Relaxed structures: Ti3Co2Ni2Si5

In Ti3Co2Ni2Si5, every Ti atom was replaced by Zr or Nb. Each began in the structure of Ti3Co2Ni2Si5, and the atoms and the lattice relaxed within its symmetry.

Zr3Co2Ni2Si5 (Pmm2), held on the lattice of Ti3Co2Ni2Si5, relaxed in PBE:
{"group": "Pmm2", "cell": {"a": 3.834, "b": 3.898, "c": 11.374}, "sites": [["Co", "1a", 0, 0, 0.4857], ["Co", "1d", 0.5, 0.5, 0.7465], ["Ni", "1a", 0, 0, 0.0049], ["Ni", "1d", 0.5, 0.5, 0.2637], ["Si", "1b", 0, 0.5, 0.1357], ["Si", "1b", 0, 0.5, 0.3724], ["Si", "1c", 0.5, 0, 0.3794], ["Si", "1c", 0.5, 0, 0.6213], ["Si", "1c", 0.5, 0, 0.8648], ["Zr", "1b", 0, 0.5, 0.6126], ["Zr", "1b", 0, 0.5, 0.8849], ["Zr", "1c", 0.5, 0, 0.1281]]}
